Relaxed structures: CaPb3I8

Biaxial strain was applied to a sheet of CaPb3I8 in its plane. Positive strain is tensile. Only the atoms relaxed in the strained cells.

A sheet of CaPb3I8, relaxed in PBE:
12
Lattice="9.2987 0 0 -4.6494 8.0529 0 0 0 16.8004" pbc="T T F"
I 0 5.369 6.528
I 2.254 1.301 6.59
I 7.044 1.301 6.59
I 4.649 5.45 6.59
Ca 0 0 8.4
Pb 4.649 0 8.4
Pb -2.325 4.026 8.4
Pb 2.325 4.026 8.4
I 0 2.603 10.21
I -2.395 6.751 10.21
I 2.395 6.751 10.21
I 4.649 2.684 10.272

A sheet of CaPb3I8, +0.75% biaxial strain in its plane, relaxed in PBE:
12
Lattice="9.3691 0 0 -4.6846 8.1139 0 0 0 16.8004" pbc="T T F"
I 0 5.409 6.549
I 2.272 1.312 6.609
I 7.097 1.312 6.609
I 4.685 5.49 6.609
Ca 0 0 8.4
Pb 4.685 0 8.4
Pb -2.342 4.057 8.4
Pb 2.342 4.057 8.4
I 0 2.624 10.192
I -2.412 6.802 10.192
I 2.412 6.802 10.192
I 4.685 2.705 10.252

A sheet of CaPb3I8, +1.5% biaxial strain in its plane, relaxed in PBE:
12
Lattice="9.4389 0 0 -4.7194 8.1743 0 0 0 16.8004" pbc="T T F"
I 2.29 1.322 6.627
I 7.149 1.322 6.627
I 0 5.45 6.569
I 4.719 5.53 6.627
Ca 0 0 8.4
Pb 4.719 0 8.4
Pb -2.36 4.087 8.4
Pb 2.36 4.087 8.4
I 0 2.644 10.173
I 4.719 2.725 10.232
I -2.429 6.852 10.173
I 2.429 6.852 10.173

A sheet of CaPb3I8, +3% biaxial strain in its plane, relaxed in PBE:
12
Lattice="9.5784 0 0 -4.7892 8.2951 0 0 0 16.8004" pbc="T T F"
I 0 5.53 6.609
I 2.326 1.343 6.665
I 7.252 1.343 6.665
I 4.789 5.609 6.665
Ca 0 0 8.4
Pb 4.789 0 8.4
Pb -2.395 4.148 8.4
Pb 2.395 4.148 8.4
I 0 2.686 10.136
I -2.463 6.952 10.136
I 2.463 6.952 10.136
I 4.789 2.765 10.191
